Relaxed structures: Y4AsSe3

One point defect at a time was put into Y4AsSe3: Se vacancy (site 2 of 2); Se interstitial. The perfect cell has 32 atoms. Its lattice was held, and the atoms relaxed.

Y4AsSe3 (Cmmm), relaxed in r2SCAN:
{"group": "Cmmm", "cell": {"a": 8.185, "b": 11.566, "c": 4.083}, "sites": [["As", "2c", 0, 0.5, 0.5], ["Se", "2d", 0, 0, 0.5], ["Se", "4e", 0.25, 0.25, 0], ["Y", "4g", 0.2388, 0.5, 0], ["Y", "4j", 0, 0.2566, 0.5]]}

Y4AsSe3 (Cmmm), relaxed in PBEsol:
{"group": "Cmmm", "cell": {"a": 8.074, "b": 11.419, "c": 4.036}, "sites": [["As", "2c", 0, 0.5, 0.5], ["Se", "2d", 0, 0, 0.5], ["Se", "4e", 0.25, 0.25, 0], ["Y", "4g", 0.2415, 0.5, 0], ["Y", "4j", 0, 0.2548, 0.5]]}

A neutral Se vacancy (site 2 of 2) in Y4AsSe3 (Cmmm), 32-atom cell, relaxed in r2SCAN:
{"group": "C2/m", "cell": {"a": 14.169, "b": 16.333, "c": 8.185, "beta": 125.28}, "sites": [["As", "8j", 0.2495, 0.1248, 0.4978], ["Se", "2b", 0, 0.5, 0], ["Se", "2c", 0, 0, 0.5], ["Se", "2d", 0, 0.5, 0.5], ["Se", "4g", 0, 0.2489, 0], ["Se", "4h", 0, 0.2469, 0.5], ["Se", "8j", 0.2488, 0.3748, 0.9996], ["Y", "4i", 0.2471, 0, 0.7358], ["Y", "4i", 0.2474, 0, 0.2544], ["Y", "8j", 0.0039, 0.1228, 0.2519], ["Y", "8j", 0.0061, 0.373, 0.2562], ["Y", "8j", 0.2491, 0.2506, 0.2594]]}

A neutral Se vacancy (site 2 of 2) in Y4AsSe3 (Cmmm), 32-atom cell, relaxed in PBEsol:
{"group": "C2/m", "cell": {"a": 13.985, "b": 16.144, "c": 8.074, "beta": 125.26}, "sites": [["As", "8j", 0.2493, 0.3753, 0.501], ["Se", "2a", 0, 0, 0], ["Se", "2b", 0, 0.5, 0], ["Se", "2c", 0, 0, 0.5], ["Se", "4g", 0, 0.253, 0], ["Se", "4h", 0, 0.2512, 0.5], ["Se", "8j", 0.2493, 0.125, 0.999], ["Y", "4i", 0.2474, 0.5, 0.2562], ["Y", "4i", 0.2496, 0, 0.255], ["Y", "8j", 0.0029, 0.3761, 0.2526], ["Y", "8j", 0.0046, 0.1272, 0.2538], ["Y", "8j", 0.2493, 0.2493, 0.7414]]}

A neutral Se interstitial in Y4AsSe3 (Cmmm), 32-atom cell, relaxed in r2SCAN:
{"group": "Imm2", "cell": {"a": 8.185, "b": 16.333, "c": 11.566}, "sites": [["As", "4d", 0, 0.1297, 0.499], ["As", "4d", 0, 0.3792, 0.502], ["Se", "2b", 0, 0.5, 0.8904], ["Se", "4c", 0.2193, 0, 0.2282], ["Se", "4c", 0.2492, 0.5, 0.2446], ["Se", "4d", 0, 0.1232, 0.9958], ["Se", "4d", 0, 0.3478, 0.0231], ["Se", "8e", 0.2456, 0.2504, 0.7515], ["Y", "4c", 0.2213, 0, 0.5024], ["Y", "4c", 0.244, 0.5, 0.4906], ["Y", "4d", 0, 0.1261, 0.7436], ["Y", "4d", 0, 0.1296, 0.2545], ["Y", "4d", 0, 0.3738, 0.2604], ["Y", "4d", 0, 0.375, 0.744], ["Y", "8e", 0.2357, 0.2557, 0.5001]]}

A neutral Se interstitial in Y4AsSe3 (Cmmm), 32-atom cell, relaxed in PBEsol:
{"group": "Imm2", "cell": {"a": 8.074, "b": 16.144, "c": 11.419}, "sites": [["As", "4d", 0, 0.1302, 0.5006], ["As", "4d", 0, 0.3791, 0.4984], ["Se", "2b", 0, 0.5, 0.1123], ["Se", "4c", 0.2202, 0, 0.77], ["Se", "4c", 0.2496, 0.5, 0.7544], ["Se", "4d", 0, 0.1235, 0.0028], ["Se", "4d", 0, 0.3508, 0.9796], ["Se", "8e", 0.247, 0.2494, 0.2491], ["Y", "4c", 0.2223, 0, 0.4966], ["Y", "4c", 0.2461, 0.5, 0.5085], ["Y", "4d", 0, 0.1257, 0.2546], ["Y", "4d", 0, 0.1298, 0.7463], ["Y", "4d", 0, 0.3728, 0.256], ["Y", "4d", 0, 0.3746, 0.741], ["Y", "8e", 0.2381, 0.2558, 0.5002]]}
